Crystal record: Sc4BiTeS2 (Pmmm)

Sc4BiTeS2 was modelled from Sc4BiSe3 (Pmmm) by replacing Se by S, then replacing 33.3% of the S by Te in an ordered pattern.

How was it computed?
Structure relaxed by r2SCAN in the program VASP. Also run on that structure: the hybrid HSE06 (VASP). Relaxed separately: PBEsol (VASP) and the machine-learned potential PET-OMat-S.

Computing times, on virtual CPUs of a shared AMD EPYC server
Method | k-points | One run
r2SCAN (VASP) | 10×7×5 | not given
r2SCAN (GPAW) | 10×7×5 | 6.9 min on 8 CPUs
PBEsol (VASP) | 10×7×5 | not given
OFR2 (VASP) | 10×7×5 | not given
HSE06 (VASP) | 8×6×4 | not given
PET-OMat-S | n/a | under 1 s on 1 CPU
One run is the wall time to compute the 8-atom cell from scratch, at fixed geometry with those k-points, plus any analysis of its bands, orbitals and charges, which differs between methods. HSE06 (VASP) takes its exact exchange from every second k-point along each axis.

A machine-learned potential finds that this structure, once disturbed, distorts and gains at least 45 meV per atom. The formation energy's elemental references include the S8 molecule. HSE06 tends to make a metal's bands too wide and its moments too large, so a GGA is often nearer to measurement. The density of states is a broadened average over interpolated bands, and can be 20% or more from the value at the Fermi level itself.

Where are the atoms?
The crystal is orthorhombic (Pmmm). Its primitive cell in POSCAR format:
Sc4BiTeS2
1.0
3.9893 0 0
0 5.6467 0
0 0 7.9802
Sc Te S Bi
4 1 2 1
Direct
0 0.5 0
0 0.5 0.5
0.5 0 0.2526
0.5 0 0.7474
0 0 0.5
0.5 0.5 0.2518
0.5 0.5 0.7482
0 0 0

What is known of its stability?
At 0 K, PET-OMat-S finds it unstable, with imaginary vibration at the zone centre (down to 80i cm⁻¹).

What does the calculation predict?
Property | r2SCAN | HSE06 | PBEsol | PET-OMat-S
Formation energy (eV/atom) | −1.398 | n/a | −1.273 | −1.185
Volume per atom (Å³) | 22.47 | n/a | 21.61 | 22.55
Density of states within 0.4 eV of E_F (states/eV per atom) | 0.61 | 0.46 | 0.59 | n/a

It has no band gap in r2SCAN, and the states at the Fermi level are mainly Sc d. It has none in HSE06 either.